Relaxed structures: W3GeSi5

Films of W3GeSi5 with (010) faces were cut to different thicknesses. Each has the bulk's composition, and bare surfaces. Indices refer to the conventional cell of the ordered crystal (Cm). On the tetragonal axes of the simpler crystal in which Si and Ge aren't told apart, (010) is of the type {110}. The in-plane lattice was held at the bulk's, and all atoms relaxed.

W3GeSi5 (Cm), relaxed in PBEsol (VASP):
{"group": "Cm", "cell": {"a": 12.05, "b": 4.556, "c": 4.55, "beta": 100.77}, "sites": [["Ge", "2a", 0.4442, 0, 0.2221], ["Si", "2a", 0.0577, 0.5, 0.782], ["Si", "2a", 0.1117, 0, 0.5521], ["Si", "2a", 0.2195, 0, 0.1103], ["Si", "2a", 0.2787, 0.5, 0.8878], ["Si", "2a", 0.3875, 0.5, 0.4499], ["W", "2a", 0.0008, 0, 0.9949], ["W", "2a", 0.1685, 0.5, 0.3341], ["W", "2a", 0.3313, 0, 0.6668]]}

The (010) surface of W3GeSi5 (Cm), 4.6 Å film, relaxed in PBEsol (VASP):
18
Lattice="4.5496 0 0 -2.2512 11.8383 0 0 0 15.2782" pbc="T T F"
Ge 3.313 0.971 5.741
Si -1.026 10.799 5.946
W 1.092 2.085 6.479
Si -1.098 8.397 6.525
W 1.2 9.758 6.459
Si 3.388 3.455 6.553
Si 1.107 4.69 6.798
Si 1.204 7.167 6.786
W -1.112 5.95 7.364
W 0.014 0.031 7.914
Si 2.329 1.248 8.492
Si -0.019 10.61 8.48
Si 2.262 9.374 8.725
Si 0.028 2.478 8.753
W 2.326 3.838 8.819
W -0.034 8.004 8.8
Si 0.1 4.88 9.332
Ge 2.187 6.89 9.537

The (010) surface of W3GeSi5 (Cm), 6.8 Å film, relaxed in PBEsol (VASP):
27
Lattice="4.5496 0 0 -2.2512 11.8383 0 0 0 17.5565" pbc="T T F"
Ge 3.473 0.632 6.267
Si 1.09 7.267 6.413
Si 3.405 3.329 6.487
Si 1.199 4.6 6.458
Si -1.106 8.509 6.462
Si -1.147 11.157 6.523
W -1.108 5.914 6.645
W 1.161 2.007 6.654
W 1.14 9.831 6.653
W 4.544 0.018 8.778
Si 2.275 1.316 8.778
Si 0.002 2.61 8.778
W 2.263 3.933 8.778
Si -0.014 5.24 8.778
Ge 2.26 6.596 8.778
W 0.003 7.914 8.778
Si 2.292 9.246 8.778
Si 0.039 10.535 8.778
W 1.161 2.007 10.903
W -1.108 5.914 10.912
W 1.14 9.831 10.904
Si -1.147 11.157 11.033
Si 3.405 3.329 11.07
Si 1.199 4.6 11.099
Si 1.09 7.267 11.144
Si -1.106 8.509 11.095
Ge 3.473 0.632 11.29

The (010) surface of W3GeSi5 (Cm), 9.1 Å film, relaxed in PBEsol (VASP):
36
Lattice="4.5496 0 0 -2.2512 11.8383 0 0 0 19.8347" pbc="T T F"
Ge 3.469 0.618 6.228
Si 1.101 7.25 6.448
Si 3.375 3.336 6.483
Si 1.195 4.614 6.476
Si -1.083 8.502 6.488
Si -1.144 11.156 6.477
W 1.14 2.02 6.603
W 1.157 9.815 6.638
W -1.106 5.917 6.654
Si 2.267 1.326 8.702
Si 0 2.623 8.747
W 0.013 0.003 8.753
W 2.269 3.936 8.815
Si -0.009 5.241 8.799
Ge 2.269 6.591 8.796
W 0.01 7.911 8.829
Si 2.3 9.235 8.778
Si 0.035 10.531 8.751
Ge 3.395 0.672 11.038
W 1.136 1.992 11.006
W 1.144 9.855 11.02
Si -1.135 11.16 11.036
Si 3.426 3.316 11.057
Si 1.161 4.611 11.083
W -1.112 5.922 11.082
Si 1.141 7.246 11.133
Si -1.126 8.542 11.088
W 2.283 3.896 13.197
W 0.015 7.939 13.231
W -2.231 11.836 13.181
Si 0.043 2.583 13.347
Si 2.227 1.331 13.387
Si -0.018 5.237 13.357
Si 2.25 9.255 13.352
Si 0.069 10.533 13.358
Ge 2.344 6.537 13.607
